Relaxed structures from a DFT study of Cl on F's site in AlF3 (R-3c)

They can include metastable forms and reference structures, such as a clean host or a free molecule. Learned potentials proposed many of the starting structures, and made any amorphous part.

A periodic cell (Al16ClF47), relaxed in r2SCAN:
64
Lattice="-4.884 -8.4593 0 -9.768 0 0 -4.884 -2.8198 -8.323" pbc="T T T"
Al -9.779 -2.831 -8.31
F -13.618 -4.063 -7.479
F -14.256 -9.881 -7.263
F -9.332 -9.842 -7.321
F -11.206 -8.156 -7.31
F -16.09 -8.123 -7.288
F -13.647 -7.392 -7.274
F -8.766 -7.369 -7.295
F -11.695 -5.717 -7.329
F -6.895 -5.645 -7.278
F -8.739 -3.883 -7.279
F -11.213 -3.191 -7.268
F -6.268 -3.179 -7.26
Al -9.763 -8.434 -6.251
Al -12.217 -4.371 -6.333
Al -14.67 -8.463 -6.232
Al -7.313 -4.238 -6.238
F -13.221 -5.492 -5.28
F -15.711 -9.529 -5.201
F -10.772 -9.496 -5.21
F -13.236 -8.808 -5.197
F -15.125 -7.082 -5.17
F -10.242 -7.014 -5.235
F -8.352 -5.291 -5.207
F -10.826 -4.567 -5.203
F -5.889 -4.602 -5.194
Cl -13.242 -2.818 -5.203
F -7.715 -2.82 -5.203
F -8.338 -8.605 -5.124
Al -12.197 -9.861 -4.167
Al -14.646 -5.662 -4.152
Al -9.786 -5.635 -4.171
Al -7.334 -9.727 -4.07
F -11.779 -8.454 -3.126
F -6.811 -8.381 -3.074
F -13.651 -6.729 -3.109
F -8.761 -6.705 -3.13
F -11.206 -5.975 -3.116
F -6.321 -5.942 -3.092
F -4.446 -4.256 -3.083
F -9.371 -4.218 -3.14
F -6.268 -2.462 -3.145
F -11.213 -2.447 -3.136
F -8.739 -1.757 -3.126
F -3.85 -1.576 -2.924
Al -12.206 -7.049 -2.079
Al -7.337 -7.015 -2.055
Al -9.779 -2.807 -2.094
Al -4.876 -2.811 -2.062
F -13.223 -8.119 -1.057
F -5.914 -3.926 -1.084
F -10.234 -1.375 -1.103
F -8.348 -8.111 -1.032
F -10.784 -7.399 -1.032
F -5.914 -7.353 -0.997
F -12.627 -5.639 -1.041
F -7.82 -5.64 -1.04
F -10.784 -3.878 -1.048
F -8.348 -3.168 -1.049
F -3.455 -3.158 -1.024
F -5.351 -1.444 -0.979
Al -7.337 -4.263 -0.025
Al -12.206 -4.229 -0.002
Al -9.759 -0.009 -0.018

A periodic cell (Al16ClF47, charge +2), relaxed in r2SCAN:
64
Lattice="-4.884 -8.4593 0 -9.768 0 0 -4.884 -2.8198 -8.323" pbc="T T T"
Al -14.664 -11.244 -8.299
F -13.56 -4.112 -7.5
F -11.073 -8.21 -7.386
F -11.552 -5.777 -7.381
F -14.215 -9.891 -7.253
F -16.04 -8.124 -7.35
F -8.714 -7.496 -7.256
F -6.957 -5.65 -7.318
F -8.759 -3.867 -7.306
F -13.55 -7.418 -7.238
F -11.255 -3.169 -7.198
F -6.216 -3.232 -7.236
F -9.065 -10.191 -6.813
Al -12.157 -4.487 -6.423
Al -14.667 -8.493 -6.275
Al -7.367 -4.251 -6.254
Al -9.792 -8.32 -6.141
F -13.257 -5.465 -5.378
F -15.834 -9.572 -5.275
F -8.442 -5.276 -5.264
F -10.85 -9.387 -5.208
F -15.177 -7.159 -5.193
F -10.296 -6.936 -5.211
F -5.968 -4.71 -5.197
F -7.683 -2.819 -5.203
Cl -4.082 -2.823 -5.199
F -13.32 -8.826 -5.148
F -10.95 -4.524 -5.131
F -8.375 -8.63 -5.021
Al -14.676 -5.772 -4.259
Al -12.249 -9.85 -4.15
Al -9.784 -5.604 -4.129
Al -7.271 -9.611 -3.98
F -4.181 -3.911 -3.581
F -8.667 -6.678 -3.166
F -9.328 -4.207 -3.154
F -11.247 -2.47 -3.214
F -6.214 -2.41 -3.17
F -11.844 -8.45 -3.085
F -13.604 -6.607 -3.145
F -11.157 -5.976 -3.057
F -8.754 -1.772 -3.096
F -6.668 -8.32 -3.021
F -6.194 -5.888 -3.02
F -3.789 -1.523 -2.902
Al -12.206 -7.03 -2.059
Al -9.777 -2.856 -2.107
Al -7.29 -6.983 -2.019
Al -4.893 -2.674 -2.012
F -5.875 -3.932 -1.202
F -8.345 -8.094 -1.052
F -10.816 -3.897 -1.105
F -3.499 -3.205 -1.071
F -10.288 -1.439 -1.135
F -13.272 -8.064 -1.004
F -10.817 -7.383 -0.982
F -12.675 -5.639 -1.04
F -7.811 -5.639 -1.039
F -8.345 -3.184 -1.028
F -5.884 -7.345 -0.869
F -5.402 -1.383 -0.95
Al -7.288 -4.293 -0.061
Al -9.783 -0.151 -0.074
Al -12.204 -4.247 -0.024

A periodic cell (Al16ClF47, charge +4), relaxed in r2SCAN:
64
Lattice="-4.884 -8.4593 0 -9.768 0 0 -4.884 -2.8198 -8.323" pbc="T T T"
Al -14.651 -11.231 -8.308
F -11.06 -8.224 -7.37
F -15.998 -8.117 -7.376
F -11.504 -5.789 -7.401
F -13.544 -4.023 -7.374
F -14.152 -9.884 -7.28
F -8.682 -7.498 -7.253
F -6.949 -5.641 -7.338
F -8.758 -3.875 -7.334
F -13.505 -7.41 -7.206
F -11.213 -3.165 -7.186
F -6.237 -3.226 -7.248
F -9.195 -10.171 -6.798
Al -12.057 -4.513 -6.43
Al -14.637 -8.509 -6.29
Al -7.376 -4.239 -6.283
Al -9.758 -8.321 -6.148
F -13.226 -5.391 -5.37
F -15.779 -9.596 -5.299
F -8.423 -5.275 -5.277
F -10.832 -9.358 -5.154
F -15.152 -7.175 -5.207
F -10.252 -6.938 -5.208
F -5.962 -4.735 -5.228
F -7.66 -2.819 -5.201
Cl -4.3 -2.83 -5.19
F -13.298 -8.823 -5.137
F -10.909 -4.517 -5.102
F -8.331 -8.714 -5.038
Al -14.653 -5.801 -4.272
Al -9.755 -5.599 -4.119
Al -7.376 -1.401 -4.12
Al -7.168 -9.587 -3.98
F -4.287 -3.904 -3.63
F -8.613 -6.69 -3.206
F -13.571 -6.597 -3.157
F -11.209 -2.466 -3.21
F -11.844 -8.462 -3.054
F -9.284 -4.217 -3.127
F -6.233 -2.417 -3.147
F -8.753 -1.768 -3.067
F -6.62 -8.31 -3.004
F -11.11 -5.998 -3.036
F -6.175 -5.877 -3.035
F -3.782 -1.609 -3.032
Al -12.201 -7.033 -2.05
Al -9.761 -2.862 -2.088
Al -7.264 -6.966 -2.023
Al -4.921 -2.682 -1.99
F -5.876 -3.962 -1.206
F -8.349 -8.109 -1.11
F -12.677 -5.628 -1.05
F -10.818 -3.911 -1.125
F -3.499 -3.203 -1.102
F -10.251 -1.448 -1.092
F -13.274 -8.044 -0.973
F -10.818 -7.361 -0.958
F -7.825 -5.641 -1.04
F -8.347 -3.178 -0.972
F -5.39 -1.359 -0.978
F -5.89 -7.318 -0.863
Al -7.262 -4.317 -0.056
Al -9.799 -0.118 -0.065
Al -12.197 -4.237 -0.03

A periodic cell (Al16ClF47, charge +1, atomic moments summing to 0.9 μB), relaxed in r2SCAN:
64
Lattice="-4.884 -8.4593 0 -9.768 0 0 -4.884 -2.8198 -8.323" pbc="T T T"
Al -9.777 -2.815 -8.309
F -13.584 -4.054 -7.475
F -11.175 -8.192 -7.351
F -11.628 -5.763 -7.361
F -14.248 -9.879 -7.262
F -16.075 -8.121 -7.298
F -13.616 -7.39 -7.259
F -8.752 -7.41 -7.279
F -6.913 -5.649 -7.287
F -8.753 -3.875 -7.284
F -6.252 -3.2 -7.259
F -9.264 -9.941 -7.192
F -11.235 -3.181 -7.236
Al -12.173 -4.45 -6.401
Al -14.666 -8.464 -6.244
Al -9.783 -8.414 -6.24
Al -7.331 -4.241 -6.246
F -13.226 -5.43 -5.291
F -15.753 -9.54 -5.212
F -10.789 -9.476 -5.209
F -13.263 -8.817 -5.183
F -15.125 -7.093 -5.169
F -10.244 -7.004 -5.235
F -8.384 -5.285 -5.23
F -10.875 -4.555 -5.184
F -5.906 -4.623 -5.197
Cl -13.391 -2.817 -5.2
F -7.706 -2.821 -5.203
F -8.348 -8.666 -5.104
Al -12.214 -9.86 -4.16
Al -14.669 -5.683 -4.163
Al -9.782 -5.634 -4.161
Al -7.289 -9.645 -4
F -4.38 -4.158 -3.211
F -11.232 -2.456 -3.17
F -11.799 -8.451 -3.12
F -13.641 -6.686 -3.119
F -8.728 -6.706 -3.149
F -11.188 -5.98 -3.103
F -6.298 -5.904 -3.058
F -9.364 -4.22 -3.143
F -6.251 -2.444 -3.147
F -8.749 -1.767 -3.118
F -6.741 -8.334 -3.038
F -3.818 -1.581 -2.928
Al -12.209 -7.044 -2.077
Al -9.776 -2.825 -2.095
Al -7.33 -6.989 -2.032
Al -4.887 -2.787 -2.039
F -13.249 -8.108 -1.064
F -5.904 -3.954 -1.126
F -10.801 -3.88 -1.071
F -10.245 -1.389 -1.111
F -8.346 -8.108 -1.041
F -10.798 -7.403 -1.017
F -12.64 -5.64 -1.04
F -7.855 -5.638 -1.04
F -8.346 -3.17 -1.039
F -3.475 -3.17 -1.023
F -5.361 -1.43 -0.971
F -5.912 -7.323 -0.946
Al -7.329 -4.287 -0.048
Al -12.208 -4.235 -0.005
Al -9.773 -0.031 -0.043

A periodic cell (Al16ClF47, charge +3, atomic moments summing to 0.9 μB), relaxed in r2SCAN:
64
Lattice="-4.884 -8.4593 0 -9.768 0 0 -4.884 -2.8198 -8.323" pbc="T T T"
Al -14.651 -11.228 -8.317
F -11.077 -8.221 -7.376
F -16.023 -8.126 -7.364
F -11.514 -5.791 -7.399
F -13.559 -4.022 -7.365
F -14.168 -9.883 -7.278
F -6.964 -5.646 -7.337
F -8.774 -3.871 -7.325
F -8.698 -7.497 -7.243
F -13.529 -7.394 -7.215
F -11.232 -3.164 -7.197
F -6.236 -3.231 -7.243
F -9.186 -10.186 -6.787
Al -12.055 -4.514 -6.433
Al -14.646 -8.495 -6.3
Al -7.395 -4.251 -6.278
Al -9.791 -8.3 -6.147
F -13.241 -5.361 -5.357
F -15.794 -9.59 -5.297
F -8.435 -5.279 -5.266
F -10.845 -9.368 -5.171
F -15.164 -7.166 -5.208
F -10.279 -6.933 -5.199
F -5.964 -4.729 -5.231
F -7.667 -2.82 -5.2
Cl -4.324 -2.82 -5.201
F -13.313 -8.823 -5.147
F -10.913 -4.509 -5.109
F -8.359 -8.733 -5.037
Al -14.679 -5.801 -4.258
Al -12.278 -9.847 -4.126
Al -9.764 -5.603 -4.106
Al -7.168 -9.583 -3.973
F -4.303 -3.912 -3.614
F -8.643 -6.702 -3.191
F -13.589 -6.601 -3.156
F -11.223 -2.472 -3.213
F -6.237 -2.409 -3.156
F -11.851 -8.452 -3.067
F -9.285 -4.215 -3.131
F -8.767 -1.768 -3.072
F -6.628 -8.306 -3.004
F -11.138 -5.975 -3.042
F -6.201 -5.877 -3.032
F -3.791 -1.617 -3.045
Al -9.765 -2.871 -2.087
Al -12.203 -7.026 -2.049
Al -7.29 -6.969 -2.021
Al -4.929 -2.691 -1.989
F -5.89 -3.958 -1.204
F -8.338 -8.121 -1.093
F -10.825 -3.912 -1.124
F -3.508 -3.205 -1.097
F -10.275 -1.456 -1.099
F -13.279 -8.064 -0.979
F -10.819 -7.37 -0.97
F -12.697 -5.638 -1.041
F -7.841 -5.64 -1.04
F -8.343 -3.161 -0.983
F -5.392 -1.363 -0.981
F -5.897 -7.32 -0.868
Al -7.29 -4.31 -0.059
Al -9.813 -0.128 -0.089
Al -12.202 -4.25 -0.033

A periodic cell (Al16ClF47, charge +3, atomic moments summing to 0.9 μB), relaxed in r2SCAN:
64
Lattice="-4.884 -8.4593 0 -9.768 0 0 -4.884 -2.8198 -8.323" pbc="T T T"
Al -7.317 -7.038 -8.305
F -11.309 -8.223 -7.369
F -11.565 -5.767 -7.404
F -14.298 -9.852 -7.285
F -13.596 -7.263 -7.273
F -6.989 -5.632 -7.271
F -11.31 -3.223 -7.25
F -6.331 -3.2 -7.295
F -9.459 -9.919 -7.209
F -16.032 -8.042 -7.191
F -8.762 -7.485 -7.228
F -13.616 -3.978 -7.164
F -8.811 -3.827 -7.248
Cl -17.131 -10.355 -6.532
Al -14.542 -8.363 -6.253
Al -9.959 -8.39 -6.296
Al -12.269 -4.723 -6.291
Al -7.349 -4.237 -6.209
F -8.135 -9.059 -5.314
F -13.175 -8.792 -5.221
F -10.233 -7.018 -5.231
F -8.437 -5.261 -5.212
F -5.89 -4.635 -5.223
F -10.952 -4.522 -5.161
F -7.694 -2.803 -5.194
F -15.586 -9.607 -5.064
F -10.728 -9.463 -5.133
F -15.095 -7.122 -5.09
F -13.235 -5.511 -5.147
Al -4.94 -5.661 -4.087
Al -9.792 -5.65 -4.117
Al -7.326 -1.417 -4.122
Al -7.155 -9.722 -3.795
F -8.736 -6.784 -3.176
F -4.397 -4.177 -3.218
F -3.808 -1.716 -3.155
F -11.862 -8.473 -3.062
F -6.695 -8.288 -3.071
F -11.208 -6.01 -3.089
F -6.382 -5.825 -3.068
F -9.342 -4.273 -3.088
F -11.222 -2.592 -3.103
F -6.284 -2.46 -3.1
F -8.802 -1.781 -3.142
F -13.724 -6.697 -2.986
Al -7.315 -6.93 -2.064
Al -9.727 -2.872 -2.052
Al -4.873 -2.856 -2.086
Al -12.237 -7.06 -2.041
F -8.21 -8.154 -1.104
F -7.942 -5.638 -1.051
F -5.876 -4.006 -1.126
F -3.451 -3.197 -1.054
F -10.217 -1.419 -1.081
F -10.77 -7.448 -1.001
F -5.894 -7.288 -0.992
F -10.742 -3.896 -0.992
F -8.279 -3.098 -1.039
F -5.255 -1.428 -1.013
F -13.22 -8.135 -0.897
F -12.578 -5.682 -0.942
Al -9.598 -8.434 -0.114
Al -7.326 -4.281 -0.125
Al -0.097 -0.04 -0.049

A periodic cell (Al16ClF47, charge +3, atomic moments summing to 0.9 μB), relaxed in r2SCAN:
64
Lattice="-4.884 -8.4593 0 -9.768 0 0 -4.884 -2.8198 -8.323" pbc="T T T"
F -14.222 -9.849 -7.371
F -11.619 -5.762 -7.405
F -11.261 -8.182 -7.308
F -16.086 -8.076 -7.318
F -13.661 -7.284 -7.252
F -8.801 -7.341 -7.347
F -6.97 -5.596 -7.35
F -8.802 -3.867 -7.288
F -11.244 -3.219 -7.269
F -6.285 -3.136 -7.284
F -9.342 -9.851 -7.21
F -13.637 -3.744 -6.939
Al -14.634 -8.458 -6.334
Al -9.811 -8.3 -6.261
Al -11.949 -4.521 -6.337
Al -7.37 -4.228 -6.271
F -15.661 -9.633 -5.355
F -13.232 -8.807 -5.255
F -10.242 -6.909 -5.26
F -5.875 -4.676 -5.286
Cl -4.069 -2.813 -5.296
F -10.732 -9.393 -5.154
F -8.245 -8.705 -5.226
F -15.115 -7.145 -5.166
F -13.15 -5.292 -5.231
F -8.362 -5.26 -5.195
F -7.652 -2.802 -5.214
F -10.78 -4.423 -5.099
Al -12.236 -9.829 -4.171
Al -4.96 -5.745 -4.151
Al -16.838 -9.529 -4.128
Al -9.756 -5.597 -4.102
F -3.809 -1.942 -3.655
F -8.79 -6.769 -3.171
F -4.495 -4.233 -3.208
F -6.261 -2.456 -3.16
F -11.216 -2.361 -3.183
F -11.835 -8.448 -3.106
F -13.684 -6.712 -3.106
F -11.21 -5.957 -3.117
F -6.41 -5.886 -3.122
F -9.327 -4.206 -3.077
F -8.771 -1.732 -3.137
F -6.759 -8.308 -3.028
Al -12.22 -7.032 -2.076
Al -7.418 -6.938 -2.056
Al -9.755 -2.781 -2.076
Al -5.031 -2.96 -1.995
F -3.489 -3.153 -1.174
F -8.333 -8.161 -1.104
F -12.653 -5.619 -1.058
F -5.971 -4.091 -1.1
F -10.805 -3.816 -1.083
F -5.292 -1.451 -1.099
F -13.266 -8.079 -0.966
F -10.81 -7.422 -1.04
F -5.971 -7.171 -0.998
F -7.998 -5.629 -1.045
F -8.33 -3.095 -1.003
F -10.177 -1.344 -1.022
Al -5.021 -8.317 -0.118
Al -2.45 -4.2 -0.051
Al -9.765 -8.459 -0.047
Al -7.408 -4.315 -0.043

A periodic cell (Al16ClF47, charge +2), relaxed in r2SCAN:
64
Lattice="-4.884 -8.4593 0 -9.768 0 0 -4.884 -2.8198 -8.323" pbc="T T T"
F -11.656 -5.748 -7.384
F -14.199 -9.879 -7.34
F -9.354 -9.773 -7.299
F -11.254 -8.161 -7.293
F -16.069 -8.108 -7.314
F -13.657 -7.327 -7.262
F -8.781 -7.32 -7.328
F -6.905 -5.629 -7.311
F -8.719 -3.893 -7.286
F -6.221 -3.159 -7.251
F -11.163 -3.289 -7.227
F -13.527 -3.684 -6.862
Al -14.623 -8.478 -6.31
Al -9.781 -8.336 -6.259
Al -11.985 -4.542 -6.256
Al -7.299 -4.251 -6.235
F -15.67 -9.635 -5.348
F -10.227 -6.912 -5.264
F -10.741 -9.387 -5.16
F -13.227 -8.83 -5.229
F -8.25 -8.611 -5.176
F -15.099 -7.168 -5.154
F -13.119 -5.474 -5.222
F -8.339 -5.262 -5.173
F -5.842 -4.695 -5.245
F -7.633 -2.816 -5.206
Cl -3.879 -2.816 -5.182
F -10.774 -4.452 -5.052
Al -12.191 -9.846 -4.166
Al -16.892 -9.566 -4.149
Al -14.659 -5.757 -4.144
Al -9.735 -5.619 -4.092
F -3.799 -1.92 -3.48
F -8.774 -6.78 -3.152
F -6.237 -2.489 -3.155
F -11.179 -2.364 -3.185
F -11.796 -8.476 -3.077
F -13.664 -6.778 -3.072
F -11.183 -5.995 -3.092
F -6.374 -5.936 -3.126
F -4.463 -4.329 -3.094
F -9.317 -4.224 -3.057
F -8.729 -1.75 -3.122
F -6.766 -8.356 -3.029
Al -7.385 -6.969 -2.061
Al -9.744 -2.777 -2.069
Al -12.194 -7.062 -2.049
Al -4.964 -2.973 -2.018
F -8.311 -8.165 -1.08
F -7.944 -5.639 -1.051
F -5.949 -4.052 -1.074
F -10.792 -3.818 -1.073
F -3.451 -3.158 -1.125
F -5.25 -1.47 -1.093
F -10.785 -7.451 -1.004
F -5.949 -7.213 -1.015
F -12.62 -5.637 -1.04
F -8.325 -3.112 -0.999
F -10.132 -1.336 -0.997
F -13.214 -8.113 -0.939
Al -4.972 -8.29 -0.072
Al -7.387 -4.313 -0.036
Al -12.198 -4.214 -0.026
Al -4.849 -0.041 -0.015

A periodic cell (Al16ClF47, charge +4), relaxed in r2SCAN:
64
Lattice="-4.884 -8.4593 0 -9.768 0 0 -4.884 -2.8198 -8.323" pbc="T T T"
F -11.312 -8.242 -7.4
F -11.512 -5.743 -7.434
F -14.286 -9.786 -7.336
F -13.549 -7.14 -7.32
F -7 -5.611 -7.315
F -6.272 -3.175 -7.265
F -16.022 -8.033 -7.172
F -8.76 -7.496 -7.191
F -13.58 -3.96 -7.155
F -8.794 -3.764 -7.239
F -11.35 -3.076 -7.153
F -9.257 -9.939 -7.132
Cl -17.229 -10.246 -6.373
Al -14.453 -8.259 -6.374
Al -10.019 -8.309 -6.277
Al -12.247 -4.742 -6.294
Al -7.341 -4.239 -6.213
F -15.88 -10.006 -5.253
F -13.228 -8.847 -5.271
F -5.884 -4.692 -5.255
F -10.732 -9.457 -5.168
F -8.132 -8.991 -5.186
F -10.304 -6.973 -5.218
F -13.226 -5.549 -5.172
F -8.449 -5.273 -5.242
F -10.957 -4.501 -5.155
F -7.673 -2.824 -5.179
F -15.074 -7.198 -5.089
Al -4.924 -5.669 -4.101
Al -9.774 -5.637 -4.106
Al -7.352 -1.424 -4.128
Al -2.375 -1.294 -3.588
F -4.41 -4.139 -3.266
F -8.695 -6.805 -3.205
F -8.875 -1.767 -3.192
F -11.886 -8.457 -3.11
F -6.61 -8.313 -3.08
F -11.183 -5.99 -3.063
F -6.353 -5.835 -3.069
F -9.305 -4.267 -3.097
F -11.27 -2.63 -3.057
F -6.334 -2.448 -3.067
F -3.931 -1.66 -3.079
F -13.71 -6.67 -2.978
Al -7.282 -6.923 -2.062
Al -9.708 -2.895 -2.056
Al -4.918 -2.872 -2.07
Al -12.226 -7.057 -2.05
F -8.192 -8.178 -1.146
F -7.936 -5.633 -1.058
F -5.842 -4.066 -1.141
F -3.455 -3.212 -1.082
F -8.227 -3.06 -1.086
F -10.235 -1.455 -1.088
F -10.766 -7.469 -1.02
F -10.71 -3.924 -0.984
F -5.28 -1.451 -0.951
F -13.209 -8.153 -0.901
F -5.871 -7.297 -0.948
F -12.571 -5.706 -0.901
Al -7.291 -4.254 -0.174
Al -9.586 -8.422 -0.132
Al -9.839 -0.1 -0.071
Al -2.432 -4.212 0

A periodic cell (Al38ClF113), relaxed in r2SCAN:
152
Lattice="0 0 -12.4844 7.326 9.8692 4.1615 12.21 -1.4099 -4.1615" pbc="T T T"
F 12.638 0.033 -15.654
Al 12.227 1.439 -14.568
F 6.312 0.343 -13.519
F 11.215 0.375 -13.533
F 8.76 1.062 -13.522
F 11.762 2.855 -13.54
F 13.65 1.269 -13.439
Al 4.881 -0.011 -12.482
Al 9.79 0 -12.493
Al 12.216 4.234 -12.485
F 10.838 -1.051 -11.465
F 8.342 3.143 -11.454
F 12.652 5.644 -11.452
F 8.364 -0.348 -11.441
F 5.277 1.396 -11.426
F 10.206 1.403 -11.45
F 3.449 3.17 -11.441
F 13.238 3.18 -11.43
F 5.896 3.874 -11.439
F 10.788 3.886 -11.44
F 15.67 3.943 -11.418
F 15.69 7.4 -11.446
F 18.164 8.099 -11.424
Al 4.872 2.82 -10.396
Al 9.775 2.798 -10.417
Al 14.664 2.882 -10.361
Al 12.22 7.043 -10.407
Al 17.117 7.043 -10.401
Cl 1.457 0.001 -9.362
F 6.908 0.003 -9.365
F 8.758 1.738 -9.371
F 6.306 2.474 -9.36
F 11.202 2.474 -9.364
F 4.458 4.236 -9.357
F 9.332 4.195 -9.384
F 11.21 5.933 -9.406
F 6.317 5.978 -9.366
F 16.088 5.99 -9.36
F 8.765 6.675 -9.38
F 13.647 6.72 -9.354
F 11.793 8.447 -9.365
F 16.709 8.458 -9.365
F 11.761 -0.01 -9.311
F 3.836 1.777 -9.346
F 13.65 1.784 -9.348
F 14.219 4.266 -9.341
Al 9.777 5.579 -8.365
Al 7.328 1.409 -8.324
Al 12.214 1.413 -8.314
Al 4.887 5.647 -8.322
Al 14.66 5.662 -8.305
Al 2.445 1.571 -8.215
F 8.373 8.622 -7.483
F 8.343 0.343 -7.283
F 13.235 0.348 -7.286
F 3.449 0.401 -7.268
F 5.902 1.071 -7.279
F 10.784 1.085 -7.265
F 7.752 2.817 -7.288
F 12.646 2.821 -7.276
F 10.787 4.521 -7.309
F 5.897 4.569 -7.288
F 15.669 4.578 -7.278
F 8.351 5.279 -7.297
F 13.222 5.311 -7.273
F 10.289 6.953 -7.341
F 5.323 7.053 -7.286
F 15.085 7.058 -7.27
F 13.235 8.801 -7.287
F 10.777 9.468 -7.294
F 2.964 2.917 -7.223
F 1.046 1.248 -7.081
Al 9.771 8.299 -6.348
Al 0.021 0.017 -6.217
Al 4.88 0.013 -6.241
Al 9.774 0.002 -6.24
Al 7.327 4.224 -6.244
Al 12.213 4.228 -6.243
Al 14.659 8.467 -6.237
F 8.767 7.19 -5.287
F 11.2 -0.352 -5.204
F 6.313 -0.345 -5.204
F 4.465 1.424 -5.196
F 9.349 1.409 -5.197
F 14.242 1.416 -5.205
F 6.318 3.148 -5.207
F 11.203 3.163 -5.2
F 3.883 3.938 -5.157
F 8.759 3.884 -5.204
F 13.649 3.899 -5.206
F 6.877 5.604 -5.188
F 11.784 5.637 -5.206
F 16.677 5.644 -5.203
F 13.631 7.401 -5.204
F 18.525 7.401 -5.2
F 6.331 8.082 -5.196
F 11.162 8.095 -5.217
F 16.083 8.122 -5.195
Al 4.894 2.829 -4.154
Al 9.771 2.82 -4.159
Al 14.656 2.827 -4.166
Al 7.345 7.019 -4.159
Al 12.199 7.053 -4.166
Al 17.101 7.052 -4.161
F 2.877 0 -3.119
F 7.748 0 -3.12
F 5.899 1.749 -3.119
F 10.785 1.759 -3.121
F 3.464 2.483 -3.116
F 8.339 2.478 -3.117
F 13.221 2.504 -3.132
F 5.32 4.227 -3.105
F 10.192 4.229 -3.118
F 15.077 4.239 -3.126
F 8.338 5.957 -3.109
F 13.222 5.995 -3.123
F 5.904 6.699 -3.119
F 10.776 6.705 -3.121
F 15.667 6.713 -3.122
F 7.754 8.427 -3.073
F 12.605 8.475 -3.136
F 17.516 8.461 -3.12
Al 2.453 1.414 -2.083
Al 7.329 1.407 -2.078
Al 4.893 5.643 -2.077
Al 9.773 5.635 -2.072
Al 14.655 5.645 -2.084
F 1.437 0.343 -1.062
F 3.874 1.064 -1.031
F 6.905 2.815 -1.04
F 3.879 4.576 -1.039
F 8.764 4.563 -1.032
F 13.646 4.575 -1.045
F 6.318 5.295 -1.032
F 11.205 5.313 -1.032
F 16.087 5.303 -1.043
F 9.354 7.046 -1.035
F 14.238 7.052 -1.039
F 11.2 8.807 -1.046
F 16.085 8.803 -1.042
F 8.762 9.527 -1.016
Al 7.327 4.22 0.002
Al 9.778 8.456 0.005
Al 14.66 8.461 0
F 7.747 5.626 1.042
F 5.899 7.377 1.024
F 10.793 7.389 1.037
F 8.351 8.106 1.044
F 13.234 8.115 1.043
Al 7.327 7.043 2.073
F 6.876 8.467 3.07
Al 7.346 9.852 4.137
